Relaxed structures: SiSe2

In SiSe2, one Si atom in 12 was replaced by Be or Mo. All runs used one cell of 36 atoms, in which the atoms and the lattice relaxed.

Be substituting for Si in SiSe2 (Ibam), 1 in 12, relaxed in r2SCAN+D3(BJ):
36
Lattice="-2.8143 5.0484 8.6898 2.8143 -5.0484 8.6898 5.6369 10.1018 0" pbc="T T T"
Si 2.818 5.051 1.452
Si 0 0 1.568
Se 1.277 1.199 2.954
Se 4.36 8.902 2.954
Be 0 0 4.342
Si 2.818 5.051 4.347
Se 1.243 -1.233 5.731
Se 4.394 11.334 5.731
Se 4.328 1.179 5.794
Se 1.589 3.792 5.796
Se 4.048 6.31 5.796
Se 1.309 8.922 5.794
Si 0 0 7.115
Si 2.818 5.051 7.24
Se 1.267 1.198 8.633
Se 4.37 8.904 8.633
Se 4.396 -1.248 8.691
Se -1.594 3.804 8.744
Se 4.103 3.85 8.693
Se 1.534 6.252 8.693
Se 7.231 6.298 8.744
Se 1.241 11.35 8.691
Si 0 0 10.09
Si 2.818 5.051 10.133
Se 1.221 -1.25 11.564
Se 4.337 1.189 11.589
Se 1.542 3.844 11.588
Se 4.095 6.258 11.588
Se 1.3 8.912 11.589
Se 4.416 11.352 11.564
Si 0 0 13.033
Si 2.818 5.051 13.037
Se 1.286 1.181 14.5
Se 4.351 8.921 14.5
Si 2.818 5.051 15.942
Si 0 0 15.978

Be substituting for Si in SiSe2 (Ibam), 1 in 12, relaxed in rVV10:
36
Lattice="-2.8223 4.9506 8.8428 2.8223 -4.9506 8.8428 5.6747 9.9184 0" pbc="T T T"
Si 2.837 4.959 1.483
Si 0 0 1.594
Se 1.296 1.214 3.011
Se 4.379 8.704 3.011
Be 0 0 4.41
Si 2.837 4.959 4.429
Se 1.262 -1.245 5.817
Se 4.413 11.163 5.817
Se 4.326 1.199 5.9
Se 1.572 3.691 5.905
Se 4.103 6.227 5.905
Se 1.349 8.719 5.9
Si 0 0 7.232
Si 2.837 4.959 7.375
Se 4.387 -1.25 8.849
Se 1.299 1.21 8.779
Se 4.376 8.709 8.779
Se 1.288 11.168 8.849
Se -1.572 3.693 8.893
Se 4.153 3.746 8.852
Se 1.522 6.172 8.852
Se 7.246 6.226 8.893
Si 0 0 10.259
Si 2.837 4.959 10.316
Se 1.252 -1.263 11.762
Se 4.331 1.204 11.799
Se 1.518 3.752 11.797
Se 4.156 6.167 11.797
Se 1.344 8.714 11.799
Se 4.422 11.182 11.762
Si 0 0 13.258
Si 2.837 4.959 13.272
Se 1.318 1.191 14.75
Se 4.356 8.727 14.75
Si 2.837 4.959 16.228
Si 0 0 16.255

Mo substituting for Si in SiSe2 (Ibam), 1 in 12, relaxed in r2SCAN+D3(BJ):
36
Lattice="-2.9125 4.9363 8.8292 2.9125 -4.9363 8.8292 5.825 9.8731 0" pbc="T T T"
Si 0 0 1.379
Si 2.913 4.937 1.473
Se 1.29 1.244 2.817
Se 4.535 8.629 2.817
Mo 0 0 4.383
Si 2.913 4.937 4.422
Se 4.551 1.196 5.891
Se 1.649 3.732 5.896
Se 4.176 6.141 5.896
Se 1.274 8.677 5.891
Se 1.275 -1.222 5.975
Se 4.55 11.095 5.975
Si 0 0 7.447
Si 2.913 4.937 7.368
Se -1.637 3.712 8.746
Se 7.462 6.161 8.746
Se 4.558 -1.202 8.831
Se 4.179 3.733 8.837
Se 1.646 6.141 8.837
Se 1.267 11.076 8.831
Se 1.275 1.227 8.916
Se 4.55 8.646 8.916
Si 0 0 10.341
Si 2.913 4.937 10.307
Se 1.269 -1.216 11.794
Se 4.558 1.2 11.779
Se 1.636 3.743 11.779
Se 4.189 6.13 11.779
Se 1.267 8.673 11.779
Se 4.556 11.09 11.794
Si 0 0 13.242
Si 2.913 4.937 13.249
Se 1.27 1.215 14.69
Se 4.555 8.658 14.69
Si 0 0 16.145
Si 2.913 4.937 16.193

Mo substituting for Si in SiSe2 (Ibam), 1 in 12, relaxed in rVV10:
36
Lattice="-2.9103 4.8762 8.9925 2.9103 -4.8762 8.9925 5.8167 9.7504 0" pbc="T T T"
Si 0 0 1.382
Si 2.908 4.875 1.497
Se 1.305 1.247 2.885
Se 4.512 8.504 2.885
Mo 0 0 4.48
Si 2.908 4.875 4.503
Se 4.51 1.202 5.998
Se 1.613 3.661 6.004
Se 4.204 6.09 6.004
Se 1.307 8.548 5.998
Se 1.306 -1.226 6.086
Se 4.511 10.976 6.086
Si 2.908 4.875 7.503
Si 0 0 7.609
Se -1.597 3.637 8.886
Se 7.414 6.114 8.886
Se 4.521 -1.215 8.992
Se 4.204 3.658 8.998
Se 1.612 6.092 8.998
Se 1.295 10.965 8.992
Se 1.308 1.249 9.103
Se 4.509 8.502 9.103
Si 0 0 10.541
Si 2.908 4.875 10.494
Se 1.301 -1.23 12.015
Se 4.527 1.215 11.996
Se 1.598 3.673 11.993
Se 4.219 6.078 11.993
Se 1.29 8.535 11.996
Se 4.515 10.98 12.015
Si 0 0 13.485
Si 2.908 4.875 13.491
Se 1.294 1.235 14.955
Se 4.523 8.516 14.955
Si 0 0 16.436
Si 2.908 4.875 16.49
